Relaxed structures: Li4AlTaO6

Films of Li4AlTaO6 with (010) faces were cut to different thicknesses. Each has the bulk's composition, and bare surfaces. Indices refer to the conventional cell of the ordered crystal (Amm2). The in-plane lattice was held at the bulk's, and all atoms relaxed.

The (010) surface of Li4AlTaO6 (Amm2), 5.2 Å film, relaxed in PBEsol (VASP):
12
Lattice="3.9646 0.0001 0 -0.0002 6.1766 0 0 0 17.1913" pbc="T T F"
Li 0.991 2.39 6.711
Li 2.973 4.054 6.918
O 2.973 2.008 7.039
O 0.991 4.162 7.026
O 0.991 0.668 8.596
Ta 2.973 1.025 8.596
Al 0.991 4.896 8.596
O 2.973 5.243 8.596
O 2.973 2.008 10.153
O 0.991 4.162 10.165
Li 2.973 4.054 10.274
Li 0.991 2.39 10.48

The (010) surface of Li4AlTaO6 (Amm2), 10.3 Å film, relaxed in PBEsol (VASP):
24
Lattice="3.9646 0.0001 0 -0.0002 6.1766 0 0 0 22.3553" pbc="T T F"
Li 0.991 2.322 6.629
O 2.973 1.932 6.896
Li 2.973 3.961 7.016
O 0.991 4.042 7.15
O 0.991 0.649 8.492
Ta 2.973 1.034 8.504
Al 0.991 4.901 8.649
O 2.973 5.25 8.637
O 2.973 2.091 10.009
O 0.991 4.297 10.285
Li 2.973 4.167 10.437
Li 0.991 2.413 10.606
Li 0.991 5.501 11.749
Li 2.973 1.078 11.919
O 0.991 1.209 12.07
O 2.973 5.179 12.346
Al 0.991 1.813 13.707
O 2.973 2.162 13.719
O 0.991 3.738 13.863
Ta 2.973 4.122 13.851
O 0.991 0.954 15.206
Li 2.973 0.873 15.339
O 2.973 5.02 15.46
Li 0.991 5.411 15.726

The (010) surface of Li4AlTaO6 (Amm2), 15.5 Å film, relaxed in PBEsol (VASP):
36
Lattice="3.9646 0.0001 0 -0.0002 6.1766 0 0 0 27.5193" pbc="T T F"
Li 0.991 2.302 6.659
O 2.973 1.929 6.95
Li 2.973 3.96 6.959
O 0.991 4.048 7.083
O 0.991 0.619 8.517
Ta 2.973 0.999 8.538
Al 0.991 4.864 8.605
O 2.973 5.214 8.603
O 2.973 2.021 10.07
O 0.991 4.235 10.231
Li 2.973 4.121 10.387
Li 0.991 2.372 10.661
Li 0.991 5.486 11.678
Li 2.973 1.052 11.977
O 0.991 1.172 12.161
O 2.973 5.171 12.21
Al 0.991 1.867 13.76
O 2.973 2.214 13.76
O 0.991 3.79 13.76
Ta 2.973 4.184 13.76
O 2.973 5.171 15.309
O 0.991 1.172 15.359
Li 2.973 1.052 15.542
Li 0.991 5.486 15.841
Li 0.991 2.372 16.859
Li 2.973 4.121 17.133
O 0.991 4.235 17.289
O 2.973 2.021 17.45
Al 0.991 4.864 18.914
O 2.973 5.214 18.917
O 0.991 0.619 19.002
Ta 2.973 0.999 18.981
O 0.991 4.048 20.437
O 2.973 1.929 20.57
Li 2.973 3.96 20.56
Li 0.991 2.302 20.86
